Computed properties of Mg4Zn4S5Se3 (P3m1)

The starting structure is that of ZnS (P6_3mc), with 3/8 of the S replaced by Se and 1/2 of the Zn replaced by Mg in one ordered arrangement.

How was it computed?
r2SCAN: meta-GGA DFT (our DFT code), gave the structure
HSE06: hybrid DFT (our DFT code), at the r2SCAN geometry

Computing times, on virtual CPUs of a shared AMD EPYC server
Method | k-points | One run
r2SCAN (our DFT code) | 7×7×1 | 54 s on 1 CPU
mBJ (VASP) | 7×7×1 | not given
SCAN+rVV10 (VASP) | 7×7×1 | not given
r2SCANh (VASP) | 4×4×1 | not given
HSE06 (our DFT code) | 4×4×1 | 2.1 min on 2 CPUs
One run is the wall time to compute the 16-atom cell from scratch, at fixed geometry with those k-points, plus any analysis of its bands, orbitals and charges, which differs between methods.

The formation energy's elemental references include the S8 molecule. For the thermal conductivity, force constants were fitted to randomly displaced supercells, with k-meshes of their own, for the phonons' Boltzmann equation with three-phonon, four-phonon and isotope scattering. The crystal is perfect, ordered and at its 0 K volume, and conduction and scattering by electrons are left out. With r2SCAN or PBEsol, half of about 90 measured crystals came within a fifth and nine in ten within a factor of 2, not counting the softest and most anharmonic, for which no value is given. A random alloy can conduct several times less than an ordered one, and tens of times less if its masses differ widely. A learned potential lacks long-range dipole forces, and is typically 10 to 25% from DFT.

Where are the atoms?
The crystal is trigonal (P3m1). Its primitive cell in extended XYZ format, in Å:
16
Lattice="3.9755 0 0 -1.9878 3.4429 0 0 0 26.0884" pbc="T T T"
Mg 0 2.295 3.561
Mg 0 0 26.076
Mg 1.988 1.148 22.498
Mg 0 2.295 9.866
S 0 2.295 6.014
S 1.988 1.148 9.066
S 0 2.295 21.693
S 0 2.295 12.321
S 1.988 1.148 18.651
Zn 0 2.295 19.358
Zn 1.988 1.148 6.735
Zn 0 0 13.029
Zn 1.988 1.148 16.318
Se 0 0 15.479
Se 1.988 1.148 25.066
Se 0 0 2.554

What is known of its stability?
At 0 K, r2SCAN finds no imaginary vibration at the zone centre, though PBEsol in our DFT code finds a vibration that is very soft or unstable.

What does the calculation predict?
Method | Band gap (eV) | Formation energy (eV/atom) | Volume per atom (Å³) | Mean lattice thermal conductivity at 300 K (W/(m K))
r2SCAN | 2.25 | −1.235 | 22.32 | 9.15
HSE06 | 2.81 | n/a | n/a | n/a

In r2SCAN the gap is direct; the conduction edge is mainly Zn s and S s. Local-orbital LDA in the program CP2K disagrees on the band gap, giving 1.51 eV. LDA in the program VASP disagrees on the band gap, giving 1.52 eV.